BiSb5Se9 (P31m)

This crystal was modelled from As2Se3 (P-3m1) by replacing As by Bi, then replacing 83.3% of the Bi by Sb in an ordered pattern.

VASP relaxed the cell in HSE06+D3, with PBE PAW potentials (Se, Sb_GW, Bi_d), a 450 eV cutoff, Gaussian smearing of 0.02 eV, 25% exact exchange screened at 0.2 1/Å, and energies, forces and stresses corrected to twice the k-points along each axis by r2SCAN's change. A copy was also relaxed with r2SCAN+D3(BJ) (VASP).

Computing times, on virtual CPUs of a shared Intel Xeon server
Method | k-points | One run
HSE06+D3 (VASP) | 2×2×2 | 6.1 min on 6 CPUs
r2SCAN+D3(BJ) (VASP) | 4×4×3 | 3.4 min on 2 CPUs
N12-SX (VASP) | 2×2×2 | 3.6 min on 8 CPUs
One run is the wall time to compute the 15-atom cell from scratch, at fixed geometry with those k-points, plus any analysis of its bands, orbitals and charges, which differs between methods. Semilocal runs correct the energies, forces and stresses of HSE06+D3 (VASP) for a coarse k-mesh, and a single run's time leaves them out.

Spin-orbit coupling is left out of the properties listed below, though the crystal holds Bi and Sb. HSE06+D3 (VASP): In tests on layered crystals, this functional mostly had a layer's own lattice within 1%, but put the layers 2 to 3% too far apart. The HSE06+D3 k-mesh is coarse, which can put its gap about 0.1 eV off.

The crystal is trigonal (P31m). Its primitive cell in fractional coordinates:
a, b, c = 6.973, 6.973, 9.997 Å; α, β, γ = 90°, 90°, 120°
Sb 0.3323 0.9989 0.1886
Sb 0.6677 0.6667 0.1886
Sb 0 0.3344 0.1886
Sb 0.3333 0.3333 0.8084
Sb 0.6667 0 0.8084
Bi 0 0.6667 0.8184
Se 0 0.9979 0.0025
Se 0.3313 0.6667 0.0025
Se 0.6687 0.3354 0.0025
Se 0.3501 0.0167 0.6569
Se 0.6499 0.6667 0.6569
Se 0 0.3166 0.6569
Se 0 0.6667 0.3407
Se 0.3333 0.3333 0.34
Se 0.6667 0 0.34

Property | HSE06+D3 | r2SCAN+D3(BJ)
Band gap (eV) | 0.65 | 0.33
Formation energy (eV/atom) | n/a | −0.299
Volume per atom (Å³) | 28.06 | 27.87

In HSE06+D3 the gap is direct in this ordered cell; the valence edge is mainly Se p; the conduction edge is mainly Sb p and Se s. Rev-vdW-DF2 in the program VASP disagrees on the band gap, giving 0.05 eV.

At 0 K, the machine-learned potential PET-MAD-S 1.6+D3(BJ) finds no imaginary vibration in a supercell of 60 atoms.